Tetragonal Y2PtAg from first principles

The starting structure is a calculated one from the Alexandria database (agm003191127).

r2SCAN: meta-GGA DFT (our DFT code), gave the structure
PBEsol: plane-wave DFT (our DFT code), relaxed for itself

Computing times, on virtual CPUs of a shared AMD EPYC server
Method | k-points | One run
r2SCAN (our DFT code) | 11×11×5 | 30 s on 1 CPU
PBEsol (our DFT code) | 11×11×5 | 20 s on 1 CPU
TM (VASP) | 11×11×5 | not given
SCAN (GPAW) | 11×11×5 | not given
HSE06 (our DFT code) | 9×9×4 | 60 s on 2 CPUs
HISS (our DFT code) | 9×9×4 | 60 s on 2 CPUs
One run is the wall time to compute the 4-atom cell from scratch, at fixed geometry with those k-points, plus any analysis of its bands, orbitals and charges, which differs between methods.

The plasma energy is the unscreened one, from the bands' slopes on the Fermi surface, which was sampled on a fine grid of its own, and not on the k-mesh. It is not the plasmon's energy, which is shifted by transitions between bands. Among metals that have been measured, Drude fits to optical data mostly come within 10% of such values for simple and noble metals. They are up to about 40% lower for transition metals and their compounds, and lower still for strongly correlated ones. The mean over directions is a root mean square. Spin-orbit coupling can matter with Pt: in tests on metals with 5d elements, it lowered the plasma energy by 5% typically and 17% at most. The resistivity is only the part that phonons cause in a perfect, ordered crystal, by the Boltzmann equation with harmonic phonons and no thermal expansion. In tests, half of 74 compounds measured 1.1 to 2 times r2SCAN's value, or 1.2 to 2.1 times PBEsol's, in part from their defects. A quarter measured more, carbides often several times as much, and a few about a third less than was computed. Spin-orbit coupling is left out, and can matter with Pt: in tests with Ta, W, Re, Ir and Pt, leaving it out put the resistivity 4 to 36% low. The mean over directions is the inverse of the mean conductivity, and is near a polycrystal's value.

The crystal is tetragonal (P4/mmm). Its primitive cell in JSON:
{"lattice_angstrom": [[3.5503, 0.0, 0.0], [0.0, 3.5503, 0.0], [0.0, 0.0, 7.1118]], "species": ["Y", "Y", "Ag", "Pt"], "fractional": [[0.0, 0.0, 0.2364], [0.0, 0.0, 0.7636], [0.5, 0.5, 0.5], [0.5, 0.5, 0.0]]}

Formation energy (eV/atom): r2SCAN gives −0.835, PBEsol gives −0.769
Volume per atom (Å³): r2SCAN gives 22.41, PBEsol gives 21.73
Resistivity from phonons at 300 K (mean over directions), in μΩ cm: r2SCAN gives 20.8, PBEsol gives 22.7
Drude plasma energy (mean over directions), in eV: r2SCAN gives 5.84, PBEsol gives 5.70

It has no band gap in r2SCAN. It has none in HSE06 or HISS either.

At 0 K, r2SCAN finds no imaginary vibration in a supercell of 128 atoms.